Relaxed structures: Bi4Si3O12

In Bi4Si3O12, one Bi atom in 8 was replaced by Cu, Te or W. All runs used one cell of 38 atoms, in which the atoms and the lattice relaxed.

Cu substituting for Bi in Bi4Si3O12 (I-43d), 1 in 8, spin-polarized, relaxed in r2SCAN:
{"group": "R3", "cell": {"a": 14.428, "c": 8.975}, "sites": [["Bi", "3a", 0, 0, 0.1653], ["Bi", "9b", 0.0548, 0.2751, 0.7703], ["Bi", "9b", 0.0552, 0.6092, 0.9422], ["Cu", "3a", 0, 0, 0.7238], ["O", "9b", 0.0282, 0.9017, 0.8175], ["O", "9b", 0.0305, 0.1299, 0.3149], ["O", "9b", 0.0492, 0.6743, 0.518], ["O", "9b", 0.0504, 0.3721, 0.0277], ["O", "9b", 0.1636, 0.4077, 0.5642], ["O", "9b", 0.1639, 0.7533, 0.0628], ["O", "9b", 0.1671, 0.6784, 0.7577], ["O", "9b", 0.171, 0.0128, 0.5932], ["Si", "9b", 0.1669, 0.7081, 0.5831], ["Si", "9b", 0.1696, 0.4622, 0.0853]]}

Cu substituting for Bi in Bi4Si3O12 (I-43d), 1 in 8, spin-polarized, relaxed in PBEsol:
{"group": "R3", "cell": {"a": 14.416, "c": 8.942}, "sites": [["Bi", "3a", 0, 0, 0.665], ["Bi", "9b", 0.0538, 0.6069, 0.4429], ["Bi", "9b", 0.0561, 0.2759, 0.2714], ["Cu", "3a", 0, 0, 0.226], ["O", "9b", 0.0301, 0.9011, 0.3159], ["O", "9b", 0.0315, 0.131, 0.8159], ["O", "9b", 0.0484, 0.675, 0.0161], ["O", "9b", 0.0502, 0.3701, 0.5241], ["O", "9b", 0.1621, 0.7536, 0.5628], ["O", "9b", 0.1627, 0.406, 0.065], ["O", "9b", 0.1683, 0.6785, 0.2589], ["O", "9b", 0.1742, 0.0155, 0.095], ["Si", "9b", 0.1662, 0.7078, 0.0831], ["Si", "9b", 0.1692, 0.4608, 0.5853]]}

Cu substituting for Bi in Bi4Si3O12 (I-43d), 1 in 8, spin-polarized, relaxed in r2SCAN+rVV10:
{"group": "R3", "cell": {"a": 14.299, "c": 8.91}, "sites": [["Bi", "3a", 0, 0, 0.6579], ["Bi", "9b", 0.0533, 0.6059, 0.4434], ["Bi", "9b", 0.0576, 0.4487, 0.9395], ["Cu", "3a", 0, 0, 0.2131], ["O", "9b", 0.029, 0.9037, 0.3187], ["O", "9b", 0.0309, 0.1299, 0.8118], ["O", "9b", 0.0483, 0.673, 0.0165], ["O", "9b", 0.0503, 0.3714, 0.5304], ["O", "9b", 0.1626, 0.4064, 0.0635], ["O", "9b", 0.1631, 0.7521, 0.5644], ["O", "9b", 0.1656, 0.0109, 0.0943], ["O", "9b", 0.1671, 0.6787, 0.2586], ["Si", "9b", 0.1669, 0.7078, 0.0827], ["Si", "9b", 0.1708, 0.4637, 0.5858]]}

Te substituting for Bi in Bi4Si3O12 (I-43d), 1 in 8, spin-polarized, relaxed in r2SCAN:
{"group": "R3", "cell": {"a": 14.577, "c": 8.989}, "sites": [["Bi", "3a", 0, 0, 0.1738], ["Bi", "9b", 0.0536, 0.4416, 0.4402], ["Bi", "9b", 0.054, 0.7756, 0.2734], ["O", "9b", 0.0264, 0.9074, 0.8291], ["O", "9b", 0.0283, 0.1302, 0.3207], ["O", "9b", 0.0508, 0.3674, 0.0218], ["O", "9b", 0.0517, 0.6733, 0.5171], ["O", "9b", 0.1629, 0.7536, 0.0641], ["O", "9b", 0.1635, 0.4805, 0.2596], ["O", "9b", 0.1637, 0.4075, 0.5617], ["O", "9b", 0.1682, 0.681, 0.759], ["Si", "9b", 0.167, 0.4571, 0.084], ["Si", "9b", 0.1689, 0.7091, 0.5834], ["Te", "3a", 0, 0, 0.6837]]}

Te substituting for Bi in Bi4Si3O12 (I-43d), 1 in 8, spin-polarized, relaxed in PBEsol:
{"group": "R3", "cell": {"a": 14.525, "c": 8.945}, "sites": [["Bi", "3a", 0, 0, 0.1697], ["Bi", "9b", 0.0529, 0.443, 0.443], ["Bi", "9b", 0.0536, 0.6099, 0.9411], ["O", "9b", 0.0276, 0.9079, 0.826], ["O", "9b", 0.0301, 0.1309, 0.3206], ["O", "9b", 0.0504, 0.3671, 0.0217], ["O", "9b", 0.0508, 0.6727, 0.5138], ["O", "9b", 0.1618, 0.7536, 0.065], ["O", "9b", 0.1627, 0.4058, 0.5638], ["O", "9b", 0.167, 0.4834, 0.2626], ["O", "9b", 0.169, 0.6794, 0.759], ["Si", "9b", 0.1674, 0.4577, 0.0849], ["Si", "9b", 0.1685, 0.7087, 0.5824], ["Te", "3a", 0, 0, 0.6784]]}

Te substituting for Bi in Bi4Si3O12 (I-43d), 1 in 8, spin-polarized, relaxed in r2SCAN+rVV10:
{"group": "R3", "cell": {"a": 14.477, "c": 8.918}, "sites": [["Bi", "3a", 0, 0, 0.1689], ["Bi", "9b", 0.0522, 0.4433, 0.4426], ["Bi", "9b", 0.0534, 0.6095, 0.9417], ["O", "9b", 0.0272, 0.9079, 0.8269], ["O", "9b", 0.0289, 0.1304, 0.3199], ["O", "9b", 0.0503, 0.3666, 0.0225], ["O", "9b", 0.0508, 0.6729, 0.516], ["O", "9b", 0.1623, 0.7529, 0.0645], ["O", "9b", 0.1632, 0.4073, 0.5622], ["O", "9b", 0.164, 0.4814, 0.2614], ["O", "9b", 0.1681, 0.6798, 0.7593], ["Si", "9b", 0.1671, 0.4574, 0.0845], ["Si", "9b", 0.1687, 0.7087, 0.5827], ["Te", "3a", 0, 0, 0.6784]]}

W substituting for Bi in Bi4Si3O12 (I-43d), 1 in 8, spin-polarized, relaxed in r2SCAN:
{"group": "R3", "cell": {"a": 14.403, "c": 8.906}, "sites": [["Bi", "3a", 0, 0, 0.1566], ["Bi", "9b", 0.0541, 0.607, 0.9435], ["Bi", "9b", 0.0553, 0.2743, 0.7776], ["O", "9b", 0.0241, 0.8984, 0.8142], ["O", "9b", 0.0296, 0.1296, 0.3087], ["O", "9b", 0.0471, 0.6756, 0.5189], ["O", "9b", 0.0516, 0.3731, 0.0384], ["O", "9b", 0.1582, 0.0096, 0.5947], ["O", "9b", 0.1628, 0.4054, 0.5669], ["O", "9b", 0.1643, 0.7519, 0.0649], ["O", "9b", 0.1655, 0.676, 0.7567], ["Si", "9b", 0.165, 0.7077, 0.582], ["Si", "9b", 0.1728, 0.466, 0.0863], ["W", "3a", 0, 0, 0.6852]]}

W substituting for Bi in Bi4Si3O12 (I-43d), 1 in 8, spin-polarized, relaxed in PBEsol:
{"group": "R3", "cell": {"a": 14.352, "c": 8.878}, "sites": [["Bi", "3a", 0, 0, 0.1532], ["Bi", "9b", 0.0528, 0.6048, 0.9439], ["Bi", "9b", 0.0573, 0.448, 0.4467], ["O", "9b", 0.024, 0.8996, 0.8134], ["O", "9b", 0.031, 0.1308, 0.3073], ["O", "9b", 0.0461, 0.6729, 0.5147], ["O", "9b", 0.0518, 0.372, 0.038], ["O", "9b", 0.1556, 0.0093, 0.5966], ["O", "9b", 0.1613, 0.4022, 0.5679], ["O", "9b", 0.163, 0.7515, 0.0668], ["O", "9b", 0.1665, 0.6757, 0.7571], ["Si", "9b", 0.1648, 0.7077, 0.5814], ["Si", "9b", 0.1736, 0.4667, 0.0874], ["W", "3a", 0, 0, 0.6835]]}

W substituting for Bi in Bi4Si3O12 (I-43d), 1 in 8, spin-polarized, relaxed in r2SCAN+rVV10:
{"group": "R3", "cell": {"a": 14.318, "c": 8.853}, "sites": [["Bi", "3a", 0, 0, 0.6525], ["Bi", "9b", 0.0528, 0.6044, 0.4448], ["Bi", "9b", 0.057, 0.4484, 0.9461], ["O", "9b", 0.0243, 0.8985, 0.3143], ["O", "9b", 0.0296, 0.1297, 0.807], ["O", "9b", 0.0464, 0.6757, 0.0187], ["O", "9b", 0.0513, 0.3721, 0.5374], ["O", "9b", 0.1578, 0.009, 0.0951], ["O", "9b", 0.1618, 0.4046, 0.0668], ["O", "9b", 0.1634, 0.7515, 0.565], ["O", "9b", 0.1656, 0.6766, 0.2579], ["Si", "9b", 0.1649, 0.708, 0.0823], ["Si", "9b", 0.173, 0.4659, 0.5861], ["W", "3a", 0, 0, 0.183]]}
